Computed properties of Zr2NbVC2N2 (Pmm2)

This crystal was derived from ZrNbCN (Pmma; itself made from NbN by substitution) by making a 1 + 1 superlattice of Nb and V (100) planes (on the ordered crystal's own axes).

How was it computed?
r2SCAN: meta-GGA DFT (our DFT code), gave the structure
HSE06: hybrid DFT (our DFT code), relaxed for itself
PBEsol: plane-wave DFT (our DFT code), relaxed for itself
HSE03+SOC: hybrid DFT (our DFT code), relaxed for itself

Computing times, on virtual CPUs of a shared AMD EPYC server
Method | k-points | One run
r2SCAN (our DFT code) | 12×7×7 | 77 s on 1 CPU
r2SCAN (VASP) | 12×7×7 | not given
PBEsol (our DFT code) | 12×7×7 | 58 s on 1 CPU
r2SCAN-L (VASP) | 12×7×7 | not given
TPSS (VASP) | 12×7×7 | not given
HSE06 (our DFT code) | 11×7×7 | 74 s on 6 CPUs
HSE03+SOC (our DFT code) | 11×7×7 | 3.8 min on 16 CPUs
PBEsol+DMFT (w2dynamics) | 12×6×6 | not given
One run is the wall time to compute the 8-atom cell from scratch, at fixed geometry with those k-points, plus any analysis of its bands, orbitals and charges, which differs between methods. DMFT's k-points and times are for primitive cells, which can have fewer atoms, and one run covers its bands and all the iterations of its loop.

The formation energy's elemental references include diamond-cubic C. HSE06 tends to make a metal's bands too wide and its moments too large, so a GGA is often nearer to measurement. HSE03+SOC tends to make a metal's bands too wide and its moments too large, so a GGA is often nearer to measurement. HSE03 is the screened hybrid HSE with about the range that was first printed for it, which is shorter than HSE06's. The density of states is a broadened average over interpolated bands, and can be 20% or more from the value at the Fermi level itself.

Where are the atoms?
{"space_group": "Pmm2 (No. 25)", "abc_angstrom": [3.085, 5.35, 5.432], "angles": [90, 90, 90], "sites": [["C", "2h", 0.5, 0.2399, 0.5054], ["N", "2g", 0, 0.2483, 0.998], ["Zr", "1c", 0.5, 0, 0.155], ["Zr", "1d", 0.5, 0.5, 0.8407], ["V", "1a", 0, 0, 0.6527], ["Nb", "1b", 0, 0.5, 0.3451]]}

What does the calculation predict?
Method | Formation energy (eV/atom) | Volume per atom (Å³) | Density of states within 0.4 eV of E_F (states/eV per atom)
r2SCAN | −1.096 | 11.21 | 0.39
HSE06 | −1.036 | 11.00 | 0.26
PBEsol | −1.060 | 10.95 | 0.40
HSE03+SOC | n/a | 11.02 | 0.30

It has no band gap in r2SCAN, and the states at the Fermi level are mainly V d and Zr d. It has none in HSE06 or HSE03+SOC either. Dynamical mean-field theory (PBEsol+DMFT in w2dynamics; U = 3.1 eV and J = 0.48 eV on Nb d; U = 5.8 eV and J = 0.64 eV on V d; a static U of 6 eV on N p) describes the paramagnet at 600 K. Such results depend on U and J, and some true Mott insulators stay metals. The paramagnet is a Fermi liquid. It has a mass enhancement of 1.2 and no large unscreened d moment.

What is known of its stability?
At 0 K, PBEsol finds no imaginary vibration at the zone centre.